InBiO2 (C2/c)

InBiO2 was derived from InBiS2 (C2/c) by replacing S by O.

r2SCAN: meta-GGA DFT (VASP), gave the structure
MACE-MPA-0: machine-learned potential, relaxed for itself

Computing times, on virtual CPUs of a shared Intel Xeon server
Method | k-points | One run
r2SCAN (VASP) | 12×7×12 | 3.4 min on 12 CPUs
MACE-MPA-0 | n/a | under 1 s on 1 CPU
One run is the wall time to compute the 8-atom cell from scratch, at fixed geometry with those k-points, plus any analysis of its bands, orbitals and charges, which differs between methods.

A machine-learned potential finds that this structure, once disturbed, distorts and gains at least 75 meV per atom. The density of states is a broadened average over interpolated bands, and can be 20% or more from the value at the Fermi level itself.

{"space_group": "C2/c (No. 15)", "abc_angstrom": [14.352, 3.231, 6.06], "angles": [90, 107.91, 90], "sites": [["O", "8f", 0.3297, 0.2755, 0.3886], ["In", "4c", 0.25, 0.25, 0], ["Bi", "4a", 0, 0, 0]]}

Method | Formation energy (eV/atom) | Volume per atom (Å³) | Bulk modulus (GPa) | Density of states at E_F (states/eV per atom)
r2SCAN | −1.298 | 16.71 | n/a | 0.13
MACE-MPA-0 | −1.259 | 17.06 | 102 | n/a

It has no band gap in r2SCAN, and the states at the Fermi level are mainly Bi p and O p.

At 0 K, MACE-MPA-0 finds it unstable, with imaginary vibration at the zone centre (down to 35i cm⁻¹).